Relaxed structures: Mg2Pd3Sn

In Mg2Pd3Sn, a fraction x of the Pd atoms was replaced by Ag. Every composition used one cell of 12 atoms with 6 of these sites, and the atoms and the lattice relaxed.

Mg2Pd3Sn (C2/m), relaxed in PBEsol:
{"group": "C2/m", "cell": {"a": 7.816, "b": 4.509, "c": 5.501, "beta": 90.05}, "sites": [["Mg", "4i", 0.1667, 0.5, 0.8386], ["Pd", "2a", 0, 0, 0], ["Pd", "4i", 0.1667, 0.5, 0.3332], ["Sn", "2c", 0, 0, 0.5]]}

Mg2Pd3Sn (C2/m), relaxed in HSE12:
{"group": "C2/m", "cell": {"a": 7.865, "b": 4.538, "c": 5.513, "beta": 90.04}, "sites": [["Mg", "4i", 0.1667, 0.5, 0.8361], ["Pd", "2a", 0, 0, 0], ["Pd", "4i", 0.1667, 0.5, 0.3322], ["Sn", "2c", 0, 0, 0.5]]}

Mg2AgPd2Sn (C2/m), relaxed in PBEsol:
{"group": "C2/m", "cell": {"a": 7.874, "b": 4.554, "c": 5.625, "beta": 90.15}, "sites": [["Ag", "2a", 0, 0, 0], ["Mg", "4i", 0.1667, 0.5, 0.1715], ["Pd", "4i", 0.1665, 0.5, 0.6677], ["Sn", "2c", 0, 0, 0.5]]}

Mg2Ag2PdSn (Cm), relaxed in PBEsol:
{"group": "Cm", "cell": {"a": 8.005, "b": 4.612, "c": 5.711, "beta": 90.15}, "sites": [["Ag", "2a", 0.333, 0, 0.6785], ["Ag", "2a", 0.4999, 0.5, 0.9899], ["Mg", "2a", 0.1665, 0.5, 0.8381], ["Mg", "2a", 0.3334, 0, 0.1759], ["Pd", "2a", 0.1671, 0.5, 0.3343], ["Sn", "2a", 0.0001, 0, 0.4834]]}

Mg2Ag2PdSn (Cm), relaxed in r2SCAN:
{"group": "Cm", "cell": {"a": 8.054, "b": 4.639, "c": 5.748, "beta": 90.17}, "sites": [["Ag", "2a", 0.333, 0, 0.6823], ["Ag", "2a", 0.4999, 0.5, 0.9884], ["Mg", "2a", 0.1665, 0.5, 0.8368], ["Mg", "2a", 0.3334, 0, 0.1785], ["Pd", "2a", 0.1671, 0.5, 0.3322], ["Sn", "2a", 0.0001, 0, 0.4819]]}

Mg2Ag3Sn (C2/m), relaxed in PBEsol (doubtful: the cells may differ in a second way, such as a distortion that only some of them made, so their differences needn't come from the stated change):
{"group": "C2/m", "cell": {"a": 7.939, "b": 4.804, "c": 5.861, "beta": 94.16}, "sites": [["Ag", "2a", 0, 0, 0], ["Ag", "4i", 0.1662, 0.5, 0.6847], ["Mg", "4i", 0.1683, 0.5, 0.1672], ["Sn", "2c", 0, 0, 0.5]]}
